Relaxed structures: Ga7As5Sb2

The amount of Zn in Ga7As5Sb2 was varied, by putting it in place of one Ga atom (site 6 of 7) in cells of 56 and 14 atoms. In each cell the atoms and the lattice relaxed.

Ga7As5Sb2 (R3m), relaxed in r2SCAN (our DFT code):
{"group": "R3m", "cell": {"a": 4.105, "c": 70.408}, "sites": [["As", "3a", 0, 0, 0.0365], ["As", "3a", 0, 0, 0.3238], ["As", "3a", 0, 0, 0.4619], ["As", "3a", 0, 0, 0.7492], ["As", "3a", 0, 0, 0.8928], ["Ga", "3a", 0, 0, 0.0016], ["Ga", "3a", 0, 0, 0.1397], ["Ga", "3a", 0, 0, 0.2891], ["Ga", "3a", 0, 0, 0.4269], ["Ga", "3a", 0, 0, 0.5706], ["Ga", "3a", 0, 0, 0.7143], ["Ga", "3a", 0, 0, 0.8581], ["Sb", "3a", 0, 0, 0.1773], ["Sb", "3a", 0, 0, 0.6083]]}

Ga7As5Sb2 (R3m), relaxed in PBEsol (our DFT code):
{"group": "R3m", "cell": {"a": 4.098, "c": 70.257}, "sites": [["As", "3a", 0, 0, 0.1071], ["As", "3a", 0, 0, 0.2508], ["As", "3a", 0, 0, 0.5381], ["As", "3a", 0, 0, 0.6761], ["As", "3a", 0, 0, 0.9634], ["Ga", "3a", 0, 0, 0.1419], ["Ga", "3a", 0, 0, 0.2857], ["Ga", "3a", 0, 0, 0.4294], ["Ga", "3a", 0, 0, 0.5731], ["Ga", "3a", 0, 0, 0.7108], ["Ga", "3a", 0, 0, 0.8605], ["Ga", "3a", 0, 0, 0.9984], ["Sb", "3a", 0, 0, 0.3918], ["Sb", "3a", 0, 0, 0.8228]]}

Ga7As5Sb2 (R3m), relaxed in optPBE-vdW (VASP):
{"group": "R3m", "cell": {"a": 4.184, "c": 71.686}, "sites": [["As", "3a", 0, 0, 0.0366], ["As", "3a", 0, 0, 0.3239], ["As", "3a", 0, 0, 0.4619], ["As", "3a", 0, 0, 0.7492], ["As", "3a", 0, 0, 0.8928], ["Ga", "3a", 0, 0, 0.0017], ["Ga", "3a", 0, 0, 0.1396], ["Ga", "3a", 0, 0, 0.2891], ["Ga", "3a", 0, 0, 0.4269], ["Ga", "3a", 0, 0, 0.5706], ["Ga", "3a", 0, 0, 0.7143], ["Ga", "3a", 0, 0, 0.858], ["Sb", "3a", 0, 0, 0.1772], ["Sb", "3a", 0, 0, 0.6083]]}

Ga7As5Sb2 (R3m), relaxed in r2SCAN+rVV10 (our DFT code):
{"group": "R3m", "cell": {"a": 4.089, "c": 70.138}, "sites": [["As", "3a", 0, 0, 0.0365], ["As", "3a", 0, 0, 0.3238], ["As", "3a", 0, 0, 0.4619], ["As", "3a", 0, 0, 0.7492], ["As", "3a", 0, 0, 0.8929], ["Ga", "3a", 0, 0, 0.0016], ["Ga", "3a", 0, 0, 0.1397], ["Ga", "3a", 0, 0, 0.2891], ["Ga", "3a", 0, 0, 0.4269], ["Ga", "3a", 0, 0, 0.5706], ["Ga", "3a", 0, 0, 0.7143], ["Ga", "3a", 0, 0, 0.8581], ["Sb", "3a", 0, 0, 0.1772], ["Sb", "3a", 0, 0, 0.6082]]}

Ga7As5Sb2 (R3m), relaxed in HSE06 (our DFT code):
{"group": "R3m", "cell": {"a": 4.114, "c": 70.486}, "sites": [["As", "3a", 0, 0, 0.0365], ["As", "3a", 0, 0, 0.3237], ["As", "3a", 0, 0, 0.462], ["As", "3a", 0, 0, 0.7492], ["As", "3a", 0, 0, 0.8928], ["Ga", "3a", 0, 0, 0.0015], ["Ga", "3a", 0, 0, 0.1398], ["Ga", "3a", 0, 0, 0.2889], ["Ga", "3a", 0, 0, 0.427], ["Ga", "3a", 0, 0, 0.5707], ["Ga", "3a", 0, 0, 0.7142], ["Ga", "3a", 0, 0, 0.858], ["Sb", "3a", 0, 0, 0.1774], ["Sb", "3a", 0, 0, 0.6083]]}

Zn substituting for Ga (site 6 of 7) in Ga7As5Sb2 (R3m), 3.57% Zn, relaxed in r2SCAN (our DFT code):
{"group": "R3m", "cell": {"a": 8.181, "c": 70.646}, "sites": [["As", "3a", 0, 0, 0.2491], ["As", "3a", 0, 0, 0.3931], ["As", "3a", 0, 0, 0.5367], ["As", "3a", 0, 0, 0.8238], ["As", "3a", 0, 0, 0.9618], ["As", "9b", 0.0003, 0.5001, 0.5365], ["As", "9b", 0.0006, 0.5003, 0.9617], ["As", "9b", 0.1667, 0.3335, 0.5825], ["As", "9b", 0.167, 0.3341, 0.1573], ["As", "9b", 0.1683, 0.3366, 0.7263], ["Ga", "3a", 0, 0, 0.2143], ["Ga", "3a", 0, 0, 0.3586], ["Ga", "3a", 0, 0, 0.5019], ["Ga", "3a", 0, 0, 0.6393], ["Ga", "3a", 0, 0, 0.7891], ["Ga", "3a", 0, 0, 0.927], ["Ga", "9b", 0.0001, 0.5001, 0.5017], ["Ga", "9b", 0.0004, 0.5002, 0.9269], ["Ga", "9b", 0.0027, 0.5014, 0.3588], ["Ga", "9b", 0.0036, 0.5018, 0.7894], ["Ga", "9b", 0.1667, 0.3333, 0.973], ["Ga", "9b", 0.1667, 0.3335, 0.5477], ["Ga", "9b", 0.1694, 0.3388, 0.4033], ["Sb", "3a", 0, 0, 0.1075], ["Sb", "3a", 0, 0, 0.6767], ["Sb", "9b", 0.001, 0.5005, 0.6772], ["Sb", "9b", 0.0014, 0.5007, 0.1079], ["Zn", "3a", 0, 0, 0.0701]]}

Zn substituting for Ga (site 6 of 7) in Ga7As5Sb2 (R3m), 3.57% Zn, relaxed in PBEsol (our DFT code):
{"group": "R3m", "cell": {"a": 8.166, "c": 70.501}, "sites": [["As", "3a", 0, 0, 0.2491], ["As", "3a", 0, 0, 0.3931], ["As", "3a", 0, 0, 0.5367], ["As", "3a", 0, 0, 0.8237], ["As", "3a", 0, 0, 0.9619], ["As", "9b", 0.0003, 0.5002, 0.5365], ["As", "9b", 0.0007, 0.5003, 0.9618], ["As", "9b", 0.1667, 0.3335, 0.5826], ["As", "9b", 0.167, 0.334, 0.1573], ["As", "9b", 0.1688, 0.3376, 0.7264], ["Ga", "3a", 0, 0, 0.2142], ["Ga", "3a", 0, 0, 0.3586], ["Ga", "3a", 0, 0, 0.5019], ["Ga", "3a", 0, 0, 0.6393], ["Ga", "3a", 0, 0, 0.7891], ["Ga", "3a", 0, 0, 0.927], ["Ga", "9b", 0, 0.5, 0.6397], ["Ga", "9b", 0.0002, 0.5001, 0.5017], ["Ga", "9b", 0.0004, 0.5002, 0.9269], ["Ga", "9b", 0.0029, 0.5014, 0.3588], ["Ga", "9b", 0.0039, 0.502, 0.7894], ["Ga", "9b", 0.1668, 0.3335, 0.5477], ["Ga", "9b", 0.1694, 0.3387, 0.4033], ["Sb", "3a", 0, 0, 0.1073], ["Sb", "3a", 0, 0, 0.6766], ["Sb", "9b", 0.0011, 0.5006, 0.6772], ["Sb", "9b", 0.0017, 0.5008, 0.1078], ["Zn", "3a", 0, 0, 0.0701]]}

Zn substituting for Ga (site 6 of 7) in Ga7As5Sb2 (R3m), 3.57% Zn, relaxed in optPBE-vdW (VASP):
{"group": "R3m", "cell": {"a": 8.337, "c": 71.929}, "sites": [["As", "3a", 0, 0, 0.2491], ["As", "3a", 0, 0, 0.3931], ["As", "3a", 0, 0, 0.5367], ["As", "3a", 0, 0, 0.8237], ["As", "3a", 0, 0, 0.9619], ["As", "9b", 0.0003, 0.5002, 0.5365], ["As", "9b", 0.0006, 0.5003, 0.9618], ["As", "9b", 0.1667, 0.3335, 0.5825], ["As", "9b", 0.167, 0.334, 0.1573], ["As", "9b", 0.1685, 0.337, 0.7264], ["Ga", "3a", 0, 0, 0.2142], ["Ga", "3a", 0, 0, 0.3585], ["Ga", "3a", 0, 0, 0.5019], ["Ga", "3a", 0, 0, 0.6393], ["Ga", "3a", 0, 0, 0.789], ["Ga", "3a", 0, 0, 0.927], ["Ga", "9b", 0.0001, 0.5, 0.6398], ["Ga", "9b", 0.0003, 0.5001, 0.5017], ["Ga", "9b", 0.0004, 0.5002, 0.9269], ["Ga", "9b", 0.0028, 0.5014, 0.3587], ["Ga", "9b", 0.0037, 0.5019, 0.7894], ["Ga", "9b", 0.1667, 0.3335, 0.5477], ["Ga", "9b", 0.1695, 0.339, 0.4033], ["Sb", "3a", 0, 0, 0.1074], ["Sb", "3a", 0, 0, 0.6767], ["Sb", "9b", 0.001, 0.5005, 0.6773], ["Sb", "9b", 0.0016, 0.5008, 0.1079], ["Zn", "3a", 0, 0, 0.0702]]}

Zn substituting for Ga (site 6 of 7) in Ga7As5Sb2 (R3m), 3.57% Zn, relaxed in r2SCAN+rVV10 (our DFT code):
{"group": "R3m", "cell": {"a": 8.148, "c": 70.383}, "sites": [["As", "3a", 0, 0, 0.0382], ["As", "3a", 0, 0, 0.1762], ["As", "3a", 0, 0, 0.4633], ["As", "3a", 0, 0, 0.6069], ["As", "3a", 0, 0, 0.751], ["As", "9b", 0.0002, 0.5001, 0.7508], ["As", "9b", 0.0007, 0.5004, 0.176], ["As", "9b", 0.0034, 0.5017, 0.607], ["As", "9b", 0.1668, 0.3336, 0.7968], ["As", "9b", 0.167, 0.334, 0.3716], ["Ga", "3a", 0, 0, 0.073], ["Ga", "3a", 0, 0, 0.2109], ["Ga", "3a", 0, 0, 0.3607], ["Ga", "3a", 0, 0, 0.4981], ["Ga", "3a", 0, 0, 0.6414], ["Ga", "3a", 0, 0, 0.7858], ["Ga", "9b", 0.0002, 0.5001, 0.7856], ["Ga", "9b", 0.0054, 0.5027, 0.93], ["Ga", "9b", 0.1667, 0.3333, 0.6936], ["Ga", "9b", 0.1668, 0.3335, 0.8316], ["Ga", "9b", 0.1669, 0.3338, 0.4064], ["Ga", "9b", 0.1681, 0.3361, 0.9745], ["Ga", "9b", 0.1685, 0.337, 0.5439], ["Sb", "3a", 0, 0, 0.3234], ["Sb", "3a", 0, 0, 0.8926], ["Sb", "9b", 0.1672, 0.3344, 0.6561], ["Sb", "9b", 0.1674, 0.3349, 0.2255], ["Zn", "3a", 0, 0, 0.9299]]}

Zn substituting for Ga (site 6 of 7) in Ga7As5Sb2 (R3m), 3.57% Zn, relaxed in HSE06 (our DFT code):
{"group": "R3m", "cell": {"a": 8.198, "c": 70.873}, "sites": [["As", "3a", 0, 0, 0.0381], ["As", "3a", 0, 0, 0.1763], ["As", "3a", 0, 0, 0.4633], ["As", "3a", 0, 0, 0.607], ["As", "3a", 0, 0, 0.7509], ["As", "9b", 0.0002, 0.5001, 0.7508], ["As", "9b", 0.0008, 0.5004, 0.176], ["As", "9b", 0.0025, 0.5012, 0.6071], ["As", "9b", 0.1668, 0.3336, 0.7968], ["As", "9b", 0.167, 0.3339, 0.3716], ["Ga", "3a", 0, 0, 0.0729], ["Ga", "3a", 0, 0, 0.2109], ["Ga", "3a", 0, 0, 0.3606], ["Ga", "3a", 0, 0, 0.4981], ["Ga", "3a", 0, 0, 0.6415], ["Ga", "3a", 0, 0, 0.7857], ["Ga", "9b", 0, 0.5, 0.3602], ["Ga", "9b", 0.0002, 0.5001, 0.7856], ["Ga", "9b", 0.0055, 0.5027, 0.9301], ["Ga", "9b", 0.1667, 0.3335, 0.8316], ["Ga", "9b", 0.1669, 0.3338, 0.4064], ["Ga", "9b", 0.1681, 0.3362, 0.9747], ["Ga", "9b", 0.1683, 0.3366, 0.5439], ["Sb", "3a", 0, 0, 0.3234], ["Sb", "3a", 0, 0, 0.8925], ["Sb", "9b", 0.1672, 0.3343, 0.6561], ["Sb", "9b", 0.1674, 0.3348, 0.2256], ["Zn", "3a", 0, 0, 0.9299]]}

Zn substituting for Ga (site 6 of 7) in Ga7As5Sb2 (R3m), 14.3% Zn, relaxed in r2SCAN (our DFT code):
14
Lattice="-2.0306 3.5171 0 2.0306 3.5171 0 2.0306 -1.1724 -23.775" pbc="T T T"
As 2.031 3.517 -23.136
Ga 2.031 3.517 -20.698
Sb 2.031 1.172 -19.519
Zn 2.031 1.172 -16.812
As 0 2.345 -16.125
Ga 0 2.345 -13.748
Sb 2.031 3.517 -12.592
Ga 2.031 3.517 -9.943
As 0 4.689 -9.137
Ga 0 4.689 -6.677
As 0 2.345 -5.881
Ga 0 2.345 -3.423
As 2.031 3.517 -2.625
Ga 2.031 3.517 -0.166

Zn substituting for Ga (site 6 of 7) in Ga7As5Sb2 (R3m), 14.3% Zn, relaxed in PBEsol (our DFT code):
14
Lattice="-2.0242 3.5061 0 2.0242 3.5061 0 2.0242 -1.1687 -23.7223" pbc="T T T"
As 2.024 3.506 -23.076
Ga 2.024 3.506 -20.642
Sb 2.024 1.169 -19.452
Zn 2.024 1.169 -16.772
As 0 2.337 -16.114
Ga 0 2.337 -13.734
Sb 2.024 3.506 -12.568
Ga 2.024 3.506 -9.927
As 0 4.675 -9.121
Ga 0 4.675 -6.664
As 0 2.337 -5.868
Ga 0 2.337 -3.413
As 2.024 3.506 -2.615
Ga 2.024 3.506 -0.159

Zn substituting for Ga (site 6 of 7) in Ga7As5Sb2 (R3m), 14.3% Zn, relaxed in optPBE-vdW (VASP):
14
Lattice="-2.0689 3.5834 0 2.0689 3.5834 0 2.0689 -1.1945 -24.2014" pbc="T T T"
As 2.069 3.583 -23.545
Ga 2.069 3.583 -21.06
Sb 2.069 1.194 -19.862
Zn 2.069 1.194 -17.106
As 0 2.389 -16.421
Ga 0 2.389 -13.996
Sb 2.069 3.583 -12.824
Ga 2.069 3.583 -10.129
As 0 4.778 -9.306
Ga 0 4.778 -6.799
As 0 2.389 -5.989
Ga 0 2.389 -3.484
As 2.069 3.583 -2.671
Ga 2.069 3.583 -0.165

Zn substituting for Ga (site 6 of 7) in Ga7As5Sb2 (R3m), 14.3% Zn, relaxed in r2SCAN+rVV10 (our DFT code):
14
Lattice="-2.0219 3.502 0 2.0219 3.502 0 2.0219 -1.1673 -23.6873" pbc="T T T"
As 2.022 3.502 -23.05
Ga 2.022 3.502 -20.621
Sb 2.022 1.167 -19.441
Zn 2.022 1.167 -16.753
As 0 2.335 -16.071
Ga 0 2.335 -13.701
Sb 2.022 3.502 -12.544
Ga 2.022 3.502 -9.907
As 0 4.669 -9.103
Ga 0 4.669 -6.652
As 0 2.335 -5.859
Ga 0 2.335 -3.409
As 2.022 3.502 -2.614
Ga 2.022 3.502 -0.164

Zn substituting for Ga (site 6 of 7) in Ga7As5Sb2 (R3m), 14.3% Zn, relaxed in HSE06 (our DFT code):
14
Lattice="-2.0342 3.5234 0 2.0342 3.5234 0 2.0342 -1.1745 -23.9084" pbc="T T T"
As 2.034 3.523 -23.29
Ga 2.034 3.523 -20.847
Sb 2.034 1.174 -19.632
Zn 2.034 1.174 -16.85
As 0 2.349 -16.196
Ga 0 2.349 -13.809
Sb 2.034 3.523 -12.643
Ga 2.034 3.523 -9.992
As 0 4.698 -9.184
Ga 0 4.698 -6.719
As 0 2.349 -5.919
Ga 0 2.349 -3.456
As 2.034 3.523 -2.654
Ga 2.034 3.523 -0.19
